Relaxed structures: ZnGaNO

Films of ZnGaNO with (010) faces were cut to different thicknesses. Each has the bulk's composition, and bare surfaces. Indices refer to the conventional cell of the ordered crystal (Pmc21). The in-plane lattice was held at the bulk's, and all atoms relaxed.

ZnGaNO (Pmc21), relaxed in HSE06 (VASP):
{"group": "Pmc2_1", "cell": {"a": 3.211, "b": 5.615, "c": 5.208}, "sites": [["Ga", "2b", 0.5, 0.3289, 0.4855], ["N", "2a", 0, 0.1829, 0.3799], ["O", "2b", 0.5, 0.3493, 0.8569], ["Zn", "2a", 0, 0.1534, 0.9993]]}

ZnGaNO (Pmc21), relaxed in LDA (SIESTA):
{"group": "Pmc2_1", "cell": {"a": 3.18, "b": 5.529, "c": 5.156}, "sites": [["Ga", "2b", 0.5, 0.3283, 0.4861], ["N", "2a", 0, 0.1818, 0.3768], ["O", "2b", 0.5, 0.3438, 0.8605], ["Zn", "2a", 0, 0.1537, 0.9982]]}

The (010) surface of ZnGaNO (Pmc21), 5.6 Å film, relaxed in HSE06 (VASP):
8
Lattice="5.2088 0 0 0 3.2104 0 0 0 16.8787" pbc="T T F"
N 1.936 0 6.604
Zn 0.094 0 6.933
Ga 2.535 1.605 7.216
O 4.402 1.605 7.569
O 1.798 1.605 9.309
Ga 5.14 1.605 9.663
Zn 2.698 0 9.946
N 4.541 0 10.275

The (010) surface of ZnGaNO (Pmc21), 5.6 Å film, relaxed in PBEsol (VASP):
8
Lattice="5.2099 0 0 0 3.2033 0 0 0 16.8787" pbc="T T F"
N 1.931 0 6.584
Zn 0.108 0 6.966
Ga 2.527 1.602 7.225
O 4.403 1.602 7.58
O 1.798 1.602 9.298
Ga 5.132 1.602 9.653
Zn 2.713 0 9.913
N 4.536 0 10.295

The (010) surface of ZnGaNO (Pmc21), 5.6 Å film, relaxed in r2SCAN (VASP):
8
Lattice="5.2112 0 0 0 3.2096 0 0 0 16.8787" pbc="T T F"
N 1.937 0 6.59
Zn 0.098 0 6.938
Ga 2.527 1.605 7.239
O 4.411 1.605 7.586
O 1.805 1.605 9.293
Ga 5.132 1.605 9.64
Zn 2.703 0 9.94
N 4.542 0 10.289

The (010) surface of ZnGaNO (Pmc21), 5.6 Å film, relaxed in LDA (SIESTA):
8
Lattice="5.1596 0 0 0 3.1788 0 0 0 16.8787" pbc="T T F"
N 1.913 0 6.569
Zn 0.1 0 6.988
Ga 2.496 1.589 7.24
O 4.374 1.589 7.62
O 1.794 1.589 9.258
Ga 5.076 1.589 9.639
Zn 2.68 0 9.891
N 4.493 0 10.309

The (010) surface of ZnGaNO (Pmc21), 11.2 Å film, relaxed in HSE06 (VASP):
16
Lattice="5.2088 0 0 0 3.2104 0 0 0 22.4602" pbc="T T F"
N 1.982 0 6.613
Zn 0.119 0 6.813
Ga 2.5 1.605 7.352
O 4.441 1.605 7.575
O 1.838 1.605 9.268
Ga 5.139 1.605 9.447
N 4.558 0 10.22
Zn 2.567 0 10.324
Zn 5.172 0 12.136
N 1.953 0 12.241
Ga 2.534 1.605 13.013
O 4.443 1.605 13.192
O 1.837 1.605 14.885
Ga 5.104 1.605 15.108
Zn 2.724 0 15.647
N 4.586 0 15.848

The (010) surface of ZnGaNO (Pmc21), 11.2 Å film, relaxed in PBEsol (VASP):
16
Lattice="5.2099 0 0 0 3.2033 0 0 0 22.4602" pbc="T T F"
N 1.982 0 6.607
Zn 0.136 0 6.861
Ga 2.498 1.602 7.366
O 4.438 1.602 7.586
O 1.843 1.602 9.288
Ga 5.138 1.602 9.462
N 4.543 0 10.235
Zn 2.57 0 10.331
Zn 5.174 0 12.129
N 1.939 0 12.225
Ga 2.533 1.602 12.998
O 4.448 1.602 13.173
O 1.833 1.602 14.874
Ga 5.103 1.602 15.095
Zn 2.741 0 15.599
N 4.587 0 15.853

The (010) surface of ZnGaNO (Pmc21), 11.2 Å film, relaxed in r2SCAN (VASP):
16
Lattice="5.2112 0 0 0 3.2096 0 0 0 22.4602" pbc="T T F"
N 1.984 0 6.607
Zn 0.127 0 6.835
Ga 2.502 1.605 7.364
O 4.445 1.605 7.584
O 1.843 1.605 9.279
Ga 5.139 1.605 9.455
N 4.549 0 10.231
Zn 2.566 0 10.327
Zn 5.172 0 12.133
N 1.943 0 12.23
Ga 2.533 1.605 13.006
O 4.449 1.605 13.181
O 1.84 1.605 14.876
Ga 5.107 1.605 15.097
Zn 2.732 0 15.625
N 4.59 0 15.853

The (010) surface of ZnGaNO (Pmc21), 11.2 Å film, relaxed in LDA (SIESTA):
16
Lattice="5.1596 0 0 0 3.1788 0 0 0 22.4602" pbc="T T F"
N 1.966 0 6.633
Zn 0.126 0 6.903
Ga 2.477 1.589 7.402
O 4.412 1.589 7.624
O 1.835 1.589 9.314
Ga 5.087 1.589 9.489
Zn 2.531 0 10.329
N 4.491 0 10.254
Zn 5.111 0 12.132
N 1.911 0 12.206
Ga 2.508 1.589 12.971
O 4.414 1.589 13.147
O 1.832 1.589 14.837
Ga 5.057 1.589 15.058
Zn 2.706 0 15.557
N 4.546 0 15.827

The (010) surface of ZnGaNO (Pmc21), 16.7 Å film, relaxed in HSE06 (VASP):
24
Lattice="5.2088 0 0 0 3.2104 0 0 0 28.0417" pbc="T T F"
N 1.988 0 6.596
Zn 0.126 0 6.793
Ga 2.505 1.605 7.338
O 4.447 1.605 7.554
O 1.846 1.605 9.252
Ga 5.148 1.605 9.422
N 4.564 0 10.195
Zn 2.574 0 10.322
Zn 5.192 0 12.092
N 1.967 0 12.231
Ga 2.514 1.605 13.049
O 4.449 1.605 13.18
O 1.844 1.605 14.862
Ga 5.118 1.605 14.992
N 4.571 0 15.811
Zn 2.588 0 15.95
Zn 5.179 0 17.719
N 1.96 0 17.847
Ga 2.544 1.605 18.62
O 4.451 1.605 18.79
O 1.843 1.605 20.488
Ga 5.109 1.605 20.704
Zn 2.73 0 21.248
N 4.592 0 21.446

The (010) surface of ZnGaNO (Pmc21), 16.7 Å film, relaxed in PBEsol (VASP):
24
Lattice="5.2099 0 0 0 3.2033 0 0 0 28.0417" pbc="T T F"
N 1.991 0 6.606
Zn 0.145 0 6.852
Ga 2.504 1.602 7.368
O 4.446 1.602 7.579
O 1.852 1.602 9.288
Ga 5.148 1.602 9.45
N 4.55 0 10.224
Zn 2.576 0 10.346
Zn 5.196 0 12.099
N 1.954 0 12.233
Ga 2.513 1.602 13.052
O 4.452 1.602 13.17
O 1.847 1.602 14.871
Ga 5.118 1.602 14.99
N 4.559 0 15.808
Zn 2.591 0 15.943
Zn 5.181 0 17.696
N 1.945 0 17.818
Ga 2.543 1.602 18.592
O 4.457 1.602 18.754
O 1.842 1.602 20.463
Ga 5.109 1.602 20.674
Zn 2.75 0 21.189
N 4.596 0 21.436

The (010) surface of ZnGaNO (Pmc21), 16.7 Å film, relaxed in r2SCAN (VASP):
24
Lattice="5.2112 0 0 0 3.2096 0 0 0 28.0417" pbc="T T F"
N 2.002 0 6.597
Zn 0.141 0 6.81
Ga 2.515 1.605 7.359
O 4.461 1.605 7.567
O 1.853 1.605 9.269
Ga 5.149 1.605 9.434
N 4.554 0 10.211
Zn 2.57 0 10.332
Zn 5.185 0 12.098
N 1.952 0 12.23
Ga 2.508 1.605 13.052
O 4.447 1.605 13.173
O 1.841 1.605 14.869
Ga 5.114 1.605 14.989
N 4.558 0 15.811
Zn 2.58 0 15.944
Zn 5.176 0 17.71
N 1.948 0 17.831
Ga 2.543 1.605 18.607
O 4.459 1.605 18.773
O 1.855 1.605 20.475
Ga 5.121 1.605 20.683
Zn 2.747 0 21.232
N 4.607 0 21.445

The (010) surface of ZnGaNO (Pmc21), 16.7 Å film, relaxed in LDA (SIESTA):
24
Lattice="5.1596 0 0 0 3.1788 0 0 0 28.0417" pbc="T T F"
N 1.976 0 6.663
Zn 0.134 0 6.922
Ga 2.484 1.589 7.435
O 4.421 1.589 7.645
O 1.845 1.589 9.345
Ga 5.098 1.589 9.506
N 4.498 0 10.271
Zn 2.539 0 10.374
Zn 5.134 0 12.13
N 1.929 0 12.248
Ga 2.49 1.589 13.058
O 4.42 1.589 13.167
O 1.84 1.589 14.875
Ga 5.07 1.589 14.984
N 4.509 0 15.794
Zn 2.554 0 15.912
Zn 5.118 0 17.667
N 1.918 0 17.771
Ga 2.519 1.589 18.536
O 4.425 1.589 18.696
O 1.841 1.589 20.397
Ga 5.064 1.589 20.607
Zn 2.714 0 21.119
N 4.556 0 21.379
